Relaxed structures: K2ThCu2S4

Hydrostatic pressure was applied to K2ThCu2S4. The atoms and the lattice relaxed at each pressure.

K2ThCu2S4 (C2/m), relaxed in N12 (VASP):
{"group": "C2/m", "cell": {"a": 14.331, "b": 3.975, "c": 7.546, "beta": 109.83}, "sites": [["Cu", "4i", 0.1813, 0.5, 0.9886], ["K", "4i", 0.1383, 0, 0.568], ["S", "4i", 0.0225, 0.5, 0.7631], ["S", "4i", 0.2021, 0, 0.172], ["Th", "2a", 0, 0, 0]]}

K2ThCu2S4 (C2/m), relaxed in r2SCAN+D3(BJ) (our DFT code):
{"group": "C2/m", "cell": {"a": 14.431, "b": 3.982, "c": 7.526, "beta": 110.14}, "sites": [["Cu", "4i", 0.182, 0.5, 0.9886], ["K", "4i", 0.1375, 0, 0.563], ["S", "4i", 0.0235, 0.5, 0.7594], ["S", "4i", 0.2034, 0, 0.1765], ["Th", "2a", 0, 0, 0]]}

K2ThCu2S4 (C2/m), relaxed in HISS (our DFT code):
{"group": "C2/m", "cell": {"a": 14.573, "b": 4.037, "c": 7.606, "beta": 110.02}, "sites": [["Cu", "4i", 0.1816, 0.5, 0.9895], ["K", "4i", 0.139, 0, 0.5679], ["S", "4i", 0.0215, 0.5, 0.7639], ["S", "4i", 0.2013, 0, 0.1731], ["Th", "2a", 0, 0, 0]]}

K2ThCu2S4 (C2/m), at 1.5 GPa, relaxed in HSE06 (our DFT code):
{"group": "C2/m", "cell": {"a": 14.438, "b": 4.001, "c": 7.5, "beta": 109.93}, "sites": [["Cu", "4i", 0.1814, 0.5, 0.9892], ["K", "4i", 0.1385, 0, 0.5652], ["S", "4i", 0.0215, 0.5, 0.7598], ["S", "4i", 0.2021, 0, 0.1776], ["Th", "2a", 0, 0, 0]]}

K2ThCu2S4 (C2/m), at 1.5 GPa, relaxed in PBEsol (our DFT code):
{"group": "C2/m", "cell": {"a": 14.23, "b": 3.925, "c": 7.409, "beta": 109.88}, "sites": [["Cu", "4i", 0.1809, 0.5, 0.9887], ["K", "4i", 0.1376, 0, 0.5627], ["S", "4i", 0.0235, 0.5, 0.7562], ["S", "4i", 0.2039, 0, 0.1777], ["Th", "2a", 0, 0, 0]]}

K2ThCu2S4 (C2/m), at 1.5 GPa, relaxed in r2SCAN (our DFT code):
{"group": "C2/m", "cell": {"a": 14.406, "b": 3.975, "c": 7.499, "beta": 110.14}, "sites": [["Cu", "4i", 0.182, 0.5, 0.9887], ["K", "4i", 0.1375, 0, 0.5625], ["S", "4i", 0.0235, 0.5, 0.7586], ["S", "4i", 0.2035, 0, 0.1773], ["Th", "2a", 0, 0, 0]]}

K2ThCu2S4 (C2/m), at 1.5 GPa, relaxed in r2SCAN+D3(BJ) (our DFT code):
{"group": "C2/m", "cell": {"a": 14.314, "b": 3.948, "c": 7.424, "beta": 110.15}, "sites": [["Cu", "4i", 0.1822, 0.5, 0.9891], ["K", "4i", 0.1372, 0, 0.5605], ["S", "4i", 0.0236, 0.5, 0.7559], ["S", "4i", 0.2041, 0, 0.1803], ["Th", "2a", 0, 0, 0]]}

K2ThCu2S4 (C2/m), at 1.5 GPa, relaxed in HISS (our DFT code):
{"group": "C2/m", "cell": {"a": 14.438, "b": 3.999, "c": 7.485, "beta": 109.98}, "sites": [["Cu", "4i", 0.1818, 0.5, 0.9899], ["K", "4i", 0.1386, 0, 0.5646], ["S", "4i", 0.0216, 0.5, 0.7598], ["S", "4i", 0.2021, 0, 0.1775], ["Th", "2a", 0, 0, 0]]}

K2ThCu2S4 (C2/m), at 3 GPa, relaxed in HSE06 (our DFT code):
{"group": "C2/m", "cell": {"a": 14.321, "b": 3.967, "c": 7.402, "beta": 109.93}, "sites": [["Cu", "4i", 0.1816, 0.5, 0.9896], ["K", "4i", 0.1381, 0, 0.563], ["S", "4i", 0.0215, 0.5, 0.7563], ["S", "4i", 0.2029, 0, 0.1812], ["Th", "2a", 0, 0, 0]]}

K2ThCu2S4 (C2/m), at 3 GPa, relaxed in PBEsol (our DFT code):
{"group": "C2/m", "cell": {"a": 14.126, "b": 3.893, "c": 7.317, "beta": 109.89}, "sites": [["Cu", "4i", 0.1812, 0.5, 0.9892], ["K", "4i", 0.1374, 0, 0.5605], ["S", "4i", 0.0236, 0.5, 0.7529], ["S", "4i", 0.2046, 0, 0.1814], ["Th", "2a", 0, 0, 0]]}

K2ThCu2S4 (C2/m), at 3 GPa, relaxed in r2SCAN (our DFT code):
{"group": "C2/m", "cell": {"a": 14.297, "b": 3.943, "c": 7.406, "beta": 110.15}, "sites": [["Cu", "4i", 0.1823, 0.5, 0.9892], ["K", "4i", 0.1372, 0, 0.5604], ["S", "4i", 0.0236, 0.5, 0.7554], ["S", "4i", 0.2042, 0, 0.1809], ["Th", "2a", 0, 0, 0]]}

K2ThCu2S4 (C2/m), at 3 GPa, relaxed in r2SCAN+D3(BJ) (our DFT code):
{"group": "C2/m", "cell": {"a": 14.211, "b": 3.917, "c": 7.34, "beta": 110.17}, "sites": [["Cu", "4i", 0.1825, 0.5, 0.9896], ["K", "4i", 0.137, 0, 0.5589], ["S", "4i", 0.0237, 0.5, 0.7531], ["S", "4i", 0.2048, 0, 0.1836], ["Th", "2a", 0, 0, 0]]}

K2ThCu2S4 (C2/m), at 3 GPa, relaxed in HISS (our DFT code):
{"group": "C2/m", "cell": {"a": 14.322, "b": 3.966, "c": 7.39, "beta": 109.99}, "sites": [["Cu", "4i", 0.182, 0.5, 0.9902], ["K", "4i", 0.1383, 0, 0.5626], ["S", "4i", 0.0217, 0.5, 0.7564], ["S", "4i", 0.2029, 0, 0.181], ["Th", "2a", 0, 0, 0]]}

K2ThCu2S4 (C2/m), at 4.5 GPa, relaxed in HSE06 (our DFT code):
{"group": "C2/m", "cell": {"a": 14.217, "b": 3.937, "c": 7.32, "beta": 109.96}, "sites": [["Cu", "4i", 0.1818, 0.5, 0.9899], ["K", "4i", 0.1378, 0, 0.5615], ["S", "4i", 0.0215, 0.5, 0.7534], ["S", "4i", 0.2036, 0, 0.1843], ["Th", "2a", 0, 0, 0]]}

K2ThCu2S4 (C2/m), at 4.5 GPa, relaxed in PBEsol (our DFT code):
{"group": "C2/m", "cell": {"a": 14.033, "b": 3.865, "c": 7.24, "beta": 109.93}, "sites": [["Cu", "4i", 0.1814, 0.5, 0.9896], ["K", "4i", 0.1372, 0, 0.5589], ["S", "4i", 0.0236, 0.5, 0.7501], ["S", "4i", 0.2052, 0, 0.1845], ["Th", "2a", 0, 0, 0]]}

K2ThCu2S4 (C2/m), at 4.5 GPa, relaxed in r2SCAN (our DFT code):
{"group": "C2/m", "cell": {"a": 14.2, "b": 3.914, "c": 7.329, "beta": 110.17}, "sites": [["Cu", "4i", 0.1825, 0.5, 0.9897], ["K", "4i", 0.1369, 0, 0.5588], ["S", "4i", 0.0237, 0.5, 0.7528], ["S", "4i", 0.2048, 0, 0.1839], ["Th", "2a", 0, 0, 0]]}

K2ThCu2S4 (C2/m), at 4.5 GPa, relaxed in r2SCAN+D3(BJ) (our DFT code):
{"group": "C2/m", "cell": {"a": 14.12, "b": 3.89, "c": 7.269, "beta": 110.21}, "sites": [["Cu", "4i", 0.1827, 0.5, 0.99], ["K", "4i", 0.1367, 0, 0.5576], ["S", "4i", 0.0237, 0.5, 0.7506], ["S", "4i", 0.2054, 0, 0.1864], ["Th", "2a", 0, 0, 0]]}

K2ThCu2S4 (C2/m), at 4.5 GPa, relaxed in HISS (our DFT code):
{"group": "C2/m", "cell": {"a": 14.219, "b": 3.937, "c": 7.31, "beta": 110.02}, "sites": [["Cu", "4i", 0.1821, 0.5, 0.9906], ["K", "4i", 0.1379, 0, 0.5612], ["S", "4i", 0.0217, 0.5, 0.7536], ["S", "4i", 0.2036, 0, 0.184], ["Th", "2a", 0, 0, 0]]}

K2ThCu2S4 (C2/m), at 6 GPa, relaxed in HSE06 (our DFT code):
{"group": "C2/m", "cell": {"a": 14.124, "b": 3.91, "c": 7.251, "beta": 110.0}, "sites": [["Cu", "4i", 0.1819, 0.5, 0.9902], ["K", "4i", 0.1375, 0, 0.5605], ["S", "4i", 0.0215, 0.5, 0.7509], ["S", "4i", 0.2042, 0, 0.1869], ["Th", "2a", 0, 0, 0]]}

K2ThCu2S4 (C2/m), at 6 GPa, relaxed in PBEsol (our DFT code):
{"group": "C2/m", "cell": {"a": 13.949, "b": 3.84, "c": 7.174, "beta": 109.97}, "sites": [["Cu", "4i", 0.1816, 0.5, 0.99], ["K", "4i", 0.137, 0, 0.5577], ["S", "4i", 0.0236, 0.5, 0.7477], ["S", "4i", 0.2058, 0, 0.1872], ["Th", "2a", 0, 0, 0]]}

K2ThCu2S4 (C2/m), at 6 GPa, relaxed in r2SCAN (our DFT code):
{"group": "C2/m", "cell": {"a": 14.114, "b": 3.888, "c": 7.262, "beta": 110.21}, "sites": [["Cu", "4i", 0.1827, 0.5, 0.9901], ["K", "4i", 0.1367, 0, 0.5577], ["S", "4i", 0.0237, 0.5, 0.7505], ["S", "4i", 0.2054, 0, 0.1865], ["Th", "2a", 0, 0, 0]]}

K2ThCu2S4 (C2/m), at 6 GPa, relaxed in N12 (VASP):
{"group": "C2/m", "cell": {"a": 13.902, "b": 3.848, "c": 7.185, "beta": 109.86}, "sites": [["Cu", "4i", 0.1821, 0.5, 0.9902], ["K", "4i", 0.1372, 0, 0.5592], ["S", "4i", 0.0225, 0.5, 0.75], ["S", "4i", 0.205, 0, 0.1861], ["Th", "2a", 0, 0, 0]]}

K2ThCu2S4 (C2/m), at 6 GPa, relaxed in r2SCAN+D3(BJ) (our DFT code):
{"group": "C2/m", "cell": {"a": 14.037, "b": 3.865, "c": 7.207, "beta": 110.25}, "sites": [["Cu", "4i", 0.1829, 0.5, 0.9905], ["K", "4i", 0.1365, 0, 0.5566], ["S", "4i", 0.0237, 0.5, 0.7485], ["S", "4i", 0.2059, 0, 0.1889], ["Th", "2a", 0, 0, 0]]}

K2ThCu2S4 (C2/m), at 6 GPa, relaxed in HISS (our DFT code):
{"group": "C2/m", "cell": {"a": 14.127, "b": 3.911, "c": 7.243, "beta": 110.06}, "sites": [["Cu", "4i", 0.1822, 0.5, 0.9909], ["K", "4i", 0.1376, 0, 0.5602], ["S", "4i", 0.0216, 0.5, 0.7511], ["S", "4i", 0.2043, 0, 0.1866], ["Th", "2a", 0, 0, 0]]}
